Relaxed structures: SnZnTe2

One point defect at a time was put into a sheet of SnZnTe2: Te vacancy (next to 3 Zn); Te vacancy (next to 3 Sn); Sn vacancy. The perfect cell has 36 atoms. Its lattice was held, and the atoms relaxed.

A sheet of SnZnTe2, relaxed in r2SCAN:
36
Lattice="12.8801 0 0 -6.4401 11.1545 0 0 0 18.2024" pbc="T T F"
Te 2.147 1.239 6.552
Te 6.44 1.239 6.552
Te 10.733 1.239 6.552
Te 0 4.958 6.552
Te 4.293 4.958 6.552
Te 8.587 4.958 6.552
Te -2.147 8.676 6.552
Te 2.147 8.676 6.552
Te 6.44 8.676 6.552
Sn 0 2.479 8.134
Sn 4.293 2.479 8.134
Sn 8.587 2.479 8.134
Sn -2.147 6.197 8.134
Sn 2.147 6.197 8.134
Sn 6.44 6.197 8.134
Sn -4.293 9.915 8.134
Sn 0 9.915 8.134
Sn 4.293 9.915 8.134
Zn 0 2.479 10.921
Zn 4.293 2.479 10.921
Zn 8.587 2.479 10.921
Zn -2.147 6.197 10.921
Zn 2.147 6.197 10.921
Zn 6.44 6.197 10.921
Zn -4.293 9.915 10.921
Zn 0 9.915 10.921
Zn 4.293 9.915 10.921
Te 2.147 1.239 11.609
Te 6.44 1.239 11.609
Te 10.733 1.239 11.609
Te 0 4.958 11.609
Te 4.293 4.958 11.609
Te 8.587 4.958 11.609
Te -2.147 8.676 11.609
Te 2.147 8.676 11.609
Te 6.44 8.676 11.609

A neutral Te vacancy (next to 3 Zn) in a sheet of SnZnTe2, 36-atom cell, relaxed in r2SCAN:
35
Lattice="12.8801 0 0 -6.4401 11.1545 0 0 0 18.2024" pbc="T T F"
Te 6.559 1.254 6.415
Te 10.614 1.254 6.415
Te -0.072 5.054 6.415
Te 4.365 5.054 6.415
Te -2.099 8.565 6.415
Te 6.393 8.565 6.415
Te 2.147 8.676 6.597
Te 8.587 4.958 6.711
Te 2.147 1.239 7.641
Sn -0.365 2.69 8.003
Sn 4.659 2.69 8.003
Sn 2.147 6.104 8.008
Sn -4.293 9.494 8.003
Sn -0.08 9.961 8.008
Sn 4.374 9.961 8.008
Sn 8.587 2.441 8.211
Sn -2.114 6.216 8.211
Sn 6.407 6.216 8.211
Zn -0.928 3.014 10.527
Zn 5.221 3.014 10.527
Zn -4.293 8.844 10.527
Zn 2.147 6.162 10.751
Zn -0.03 9.933 10.751
Zn 4.324 9.933 10.751
Zn 8.587 2.372 11.159
Zn -2.055 6.25 11.159
Zn 6.348 6.25 11.159
Te 2.147 8.676 11.388
Te 8.587 4.958 11.547
Te 6.398 1.169 11.82
Te 10.775 1.169 11.82
Te 0.082 4.957 11.82
Te 4.211 4.957 11.82
Te -2.106 8.747 11.82
Te 6.4 8.747 11.82

A neutral Te vacancy (next to 3 Zn) in a sheet of SnZnTe2, 36-atom cell, relaxed in PBEsol:
35
Lattice="12.7603 0 0 -6.3801 11.0507 0 0 0 18.2024" pbc="T T F"
Te 6.542 1.243 6.427
Te 10.471 1.243 6.427
Te -0.094 5.045 6.427
Te 4.347 5.045 6.427
Te -2.058 8.447 6.427
Te 6.312 8.447 6.427
Te 2.127 8.595 6.608
Te 8.507 4.911 6.779
Te 2.127 1.228 7.672
Sn -0.377 2.674 7.988
Sn 4.631 2.674 7.988
Sn 2.127 6.046 8.019
Sn -4.253 9.387 7.988
Sn -0.081 9.87 8.019
Sn 4.334 9.87 8.019
Sn 8.507 2.421 8.288
Sn -2.096 6.157 8.288
Sn 6.35 6.157 8.288
Zn -0.978 3.02 10.483
Zn 5.231 3.02 10.483
Zn -4.253 8.694 10.483
Zn 2.127 6.098 10.716
Zn -0.036 9.844 10.716
Zn 4.289 9.844 10.716
Zn 8.507 2.323 11.16
Zn -2.012 6.206 11.16
Zn 6.265 6.206 11.16
Te 8.507 4.911 11.45
Te 2.127 8.595 11.355
Te 6.319 1.153 11.814
Te 10.695 1.153 11.814
Te 0.096 4.896 11.814
Te 4.158 4.896 11.814
Te -2.092 8.686 11.814
Te 6.346 8.686 11.814

A neutral Te vacancy (next to 3 Sn) in a sheet of SnZnTe2, 36-atom cell, relaxed in r2SCAN:
35
Lattice="12.8801 0 0 -6.4401 11.1545 0 0 0 18.2024" pbc="T T F"
Te 2.147 8.676 6.426
Te 6.317 1.266 6.645
Te 10.856 1.266 6.645
Te 0.038 4.838 6.645
Te 4.255 4.838 6.645
Te 8.587 4.958 6.599
Te -2.231 8.769 6.645
Te 6.525 8.769 6.645
Sn 8.587 2.459 8.14
Sn -2.13 6.207 8.14
Sn 2.147 6.238 8.092
Sn 6.423 6.207 8.14
Sn 0.036 9.894 8.092
Sn 4.257 9.894 8.092
Sn 0.291 2.311 8.163
Sn 4.003 2.311 8.163
Sn -4.293 10.251 8.163
Zn 0.073 2.437 10.938
Zn 4.221 2.437 10.938
Zn 8.587 2.486 10.898
Zn -2.153 6.193 10.898
Zn 6.447 6.193 10.898
Zn 2.147 6.266 10.865
Zn 0.06 9.881 10.865
Zn 4.233 9.881 10.865
Zn -4.293 9.999 10.938
Te 6.423 1.227 11.497
Te 10.75 1.227 11.497
Te 0.019 4.949 11.497
Te 4.274 4.949 11.497
Te -2.144 8.697 11.497
Te 6.437 8.697 11.497
Te 8.587 4.958 11.611
Te 2.147 8.676 11.76
Te 2.147 1.239 11.916

A neutral Te vacancy (next to 3 Sn) in a sheet of SnZnTe2, 36-atom cell, relaxed in PBEsol:
35
Lattice="12.7603 0 0 -6.3801 11.0507 0 0 0 18.2024" pbc="T T F"
Te 2.127 8.595 6.414
Te 8.507 4.911 6.634
Te 6.236 1.264 6.677
Te 10.777 1.264 6.677
Te 0.041 4.769 6.677
Te 4.213 4.769 6.677
Te -2.23 8.701 6.677
Te 6.483 8.701 6.677
Sn 2.127 6.192 8.104
Sn 0.046 9.797 8.104
Sn 4.208 9.797 8.104
Sn 0.338 2.26 8.184
Sn 3.915 2.26 8.184
Sn 8.507 2.428 8.169
Sn -2.103 6.153 8.169
Sn 6.356 6.153 8.169
Sn -4.253 10.214 8.184
Zn 2.127 6.229 10.828
Zn 0.078 9.778 10.828
Zn 4.176 9.778 10.828
Zn 0.099 2.399 10.908
Zn 4.155 2.399 10.908
Zn 8.507 2.467 10.879
Zn -2.136 6.134 10.879
Zn 6.39 6.134 10.879
Zn -4.253 9.937 10.908
Te 6.355 1.211 11.456
Te 10.658 1.211 11.456
Te 0.027 4.899 11.456
Te 4.226 4.899 11.456
Te -2.124 8.625 11.456
Te 6.378 8.625 11.456
Te 8.507 4.911 11.62
Te 2.127 8.595 11.79
Te 2.127 1.228 11.976

A neutral Sn vacancy in a sheet of SnZnTe2, 36-atom cell, relaxed in r2SCAN:
35
Lattice="12.8801 0 0 -6.4401 11.1545 0 0 0 18.2024" pbc="T T F"
Te 2.097 1.268 6.611
Te 6.44 1.269 6.635
Te 10.784 1.268 6.611
Te 0 4.9 6.611
Te 4.278 4.949 6.645
Te 8.602 4.949 6.645
Te -2.172 8.661 6.635
Te 2.172 8.661 6.635
Te 6.44 8.693 6.645
Sn 4.177 2.41 8.1
Sn 8.703 2.41 8.1
Sn -2.029 6.131 8.1
Sn 2.029 6.131 8.1
Sn 0 9.915 8.104
Sn -4.292 10.05 8.1
Sn 4.292 10.05 8.1
Sn 6.44 6.197 8.194
Zn 4.285 2.496 10.815
Zn 8.595 2.496 10.815
Zn -2.158 6.181 10.815
Zn 2.158 6.181 10.815
Zn -4.312 9.914 10.815
Zn 4.312 9.914 10.815
Zn 0 9.915 10.858
Zn 6.44 6.197 10.959
Zn 0 2.479 11.157
Te 6.44 1.251 11.536
Te -2.157 8.67 11.536
Te 2.157 8.67 11.536
Te 2.175 1.223 11.63
Te 10.706 1.223 11.63
Te 0 4.99 11.63
Te 4.281 4.95 11.634
Te 8.599 4.95 11.634
Te 6.44 8.69 11.634

A neutral Sn vacancy in a sheet of SnZnTe2, 36-atom cell, relaxed in PBEsol:
35
Lattice="12.7603 0 0 -6.3801 11.0507 0 0 0 18.2024" pbc="T T F"
Te 6.38 1.261 6.642
Te -2.156 8.578 6.642
Te 2.156 8.578 6.642
Te 1.997 1.303 6.657
Te 10.764 1.303 6.657
Te 0 4.761 6.657
Te 4.244 4.906 6.664
Te 8.516 4.906 6.664
Te 6.38 8.606 6.664
Sn 4.127 2.386 8.114
Sn 8.633 2.386 8.114
Sn -2.003 6.065 8.114
Sn 2.003 6.065 8.114
Sn 0 9.823 8.118
Sn -4.256 9.967 8.114
Sn 4.256 9.967 8.114
Sn 6.38 6.139 8.23
Zn 4.244 2.468 10.791
Zn 8.516 2.468 10.791
Zn -2.133 6.125 10.791
Zn 2.133 6.125 10.791
Zn -4.269 9.825 10.791
Zn 0 9.823 10.832
Zn 4.269 9.825 10.791
Zn 6.38 6.139 10.948
Zn 0 2.456 11.095
Te 6.38 1.24 11.524
Te -2.137 8.589 11.524
Te 2.137 8.589 11.524
Te 2.154 1.212 11.623
Te 10.606 1.212 11.623
Te 0 4.943 11.623
Te 4.236 4.901 11.617
Te 8.525 4.901 11.617
Te 6.38 8.615 11.617
